Relaxed structures: KNO3

Films of KNO3 with (010) faces were cut to different thicknesses. Each has the bulk's composition, and bare surfaces. The in-plane lattice was held at the bulk's, and all atoms relaxed.

KNO3 (Pnma), relaxed in LDA (Quantum ESPRESSO):
{"group": "Pnma", "cell": {"a": 5.884, "b": 5.268, "c": 8.943}, "sites": [["K", "4c", 0.2448, 0.75, 0.0831], ["N", "4c", 0.097, 0.75, 0.7454], ["O", "4c", 0.1014, 0.75, 0.6056], ["O", "8d", 0.0971, 0.5444, 0.8154]]}

The (010) surface of KNO3 (Pnma), 5.3 Å film, relaxed in LDA (Quantum ESPRESSO):
20
Lattice="8.9451 0 0 0 5.8839 0 0 0 17.8181" pbc="T T F"
O 1.57 2.269 6.641
O 2.903 5.211 6.641
K 4.038 1.662 7.5
K 0.435 4.604 7.5
N 0.941 1.766 7.588
N 3.532 4.707 7.588
O 8.664 2.009 7.738
O 4.754 4.951 7.738
O 1.524 1.019 8.417
O 2.949 3.961 8.417
O 5.996 1.923 9.401
O 7.421 4.865 9.401
O 4.191 0.933 10.08
O 0.281 3.875 10.08
N 5.413 1.176 10.23
N 8.004 4.118 10.23
K 8.511 1.28 10.319
K 4.907 4.222 10.319
O 6.043 0.673 11.177
O 7.375 3.615 11.177

The (010) surface of KNO3 (Pnma), 7.9 Å film, relaxed in LDA (Quantum ESPRESSO):
30
Lattice="8.9451 0 0 0 5.8839 0 0 0 20.4608" pbc="T T F"
O 2.474 1.821 6.602
O 1.999 4.763 6.602
O 0.611 2.248 7.628
N 1.864 2.239 7.583
N 2.608 5.181 7.583
O 3.861 5.19 7.628
K 4.857 1.729 7.755
K 8.56 4.671 7.755
O 2.506 2.649 8.601
O 1.967 5.591 8.601
O 7.196 0.656 9.146
O 6.221 3.598 9.146
N 6.572 0.693 10.23
O 5.326 0.794 10.23
K 0.749 1.474 10.23
N 6.845 3.635 10.23
O 8.091 3.736 10.23
K 3.723 4.416 10.23
O 7.196 0.656 11.315
O 6.221 3.598 11.315
O 2.506 2.649 11.86
O 1.967 5.591 11.86
K 4.857 1.729 12.706
K 8.56 4.671 12.706
O 0.611 2.248 12.833
O 3.861 5.19 12.833
N 1.864 2.239 12.878
N 2.608 5.181 12.878
O 2.474 1.821 13.859
O 1.999 4.763 13.859

The (010) surface of KNO3 (Pnma), 10.6 Å film, relaxed in LDA (Quantum ESPRESSO):
40
Lattice="8.9451 0 0 0 5.8839 0 0 0 23.1035" pbc="T T F"
O 2.481 1.825 6.635
O 1.992 4.767 6.635
N 1.874 2.237 7.621
N 2.599 5.179 7.621
O 0.623 2.248 7.668
O 3.85 5.19 7.668
K 4.866 1.728 7.758
K 8.552 4.67 7.758
O 2.519 2.639 8.641
O 1.953 5.581 8.641
O 7.196 0.732 9.058
O 6.222 3.674 9.058
N 6.607 0.63 10.159
O 5.359 0.686 10.209
N 6.811 3.572 10.159
O 8.058 3.628 10.209
K 0.752 1.452 10.258
K 3.721 4.394 10.258
O 7.27 0.499 11.211
O 6.148 3.441 11.211
O 2.797 2.443 11.892
O 1.675 5.385 11.892
K 5.225 1.489 12.845
K 8.193 4.431 12.845
O 0.887 2.256 12.894
N 2.135 2.312 12.944
O 3.586 5.198 12.894
N 2.338 5.254 12.944
O 2.723 2.21 14.045
O 1.749 5.152 14.045
O 6.992 0.303 14.463
O 6.426 3.245 14.463
K 0.393 1.214 15.345
K 4.079 4.156 15.345
O 5.095 0.694 15.435
O 8.322 3.636 15.435
N 6.346 0.705 15.483
N 7.071 3.647 15.483
O 6.953 1.117 16.468
O 6.464 4.059 16.468
